Crystal record: Hg2Zn5O7 (I-4m2)

This crystal was modelled from Hg2Zn5Te7 (I-4m2; itself made from ZnTe by substitution) by replacing Te by O.

How was it computed?
We optimised the atoms and lattice with plane-wave PBEsol, keeping the symmetry. For comparison we relaxed it with the hybrid HSE06 and the hybrid HSE12s+SOC.

Computing times, on virtual CPUs of a shared AMD EPYC server
Method | k-points | One run
PBEsol | 8×8×8 | 82 s on 1 CPU
r2SCAN | 8×8×8 | 85 s on 1 CPU
HSE06 | 5×5×5 | 82 s on 4 CPUs
HSE12s+SOC | 5×5×5 | 2.8 min on 16 CPUs
One run is the wall time to compute the 14-atom cell from scratch, at fixed geometry with those k-points, plus any analysis of its bands, orbitals and charges, which differs between methods. Semilocal runs correct the energies, forces and stresses of HSE06 and HSE12s+SOC for a coarse k-mesh, and a single run's time leaves them out.

A machine-learned potential finds that this structure, once disturbed, distorts and gains at least 20 meV per atom. HSE12s is a refit of the screened hybrid HSE06, with more exact exchange of half the range. The HSE06 k-mesh is coarse, which can put its gap about 0.1 eV off.

Where are the atoms?
The crystal is tetragonal (I-4m2). Its primitive cell in POSCAR format:
Hg2Zn5O7
1.0
0 -3.2708 0
-3.2708 0 0
1.6354 -1.6354 -17.1979
Zn O Hg
5 7 2
Direct
0.1287 0.8713 0.7425
0.5644 0.4356 0.8713
0 0 0
0.4356 0.5644 0.1287
0.8713 0.1287 0.2575
0.1601 0.3399 0.6797
0.5964 0.9036 0.8071
0.0322 0.4678 0.9357
0.4678 0.0322 0.0643
0.9036 0.5964 0.1929
0.3399 0.1601 0.3203
0.75 0.75 0.5
0.7055 0.2945 0.589
0.2945 0.7055 0.411

What is known of its stability?
At 0 K, PBEsol finds it unstable, with imaginary vibration at the zone centre (down to 33i cm⁻¹).

What does the calculation predict?
Band gap (eV): PBEsol gives 0.00, HSE06 gives 0.62, HSE12s+SOC gives 0.75
Formation energy (eV/atom): PBEsol gives −1.094, HSE06 gives −1.106
Volume per atom (Å³): PBEsol gives 13.14, HSE06 gives 13.33, HSE12s+SOC gives 13.13
Harmonic-mean electron mass (m_e): HSE06 gives 0.174, HSE12s+SOC gives 0.233

It has no band gap in PBEsol.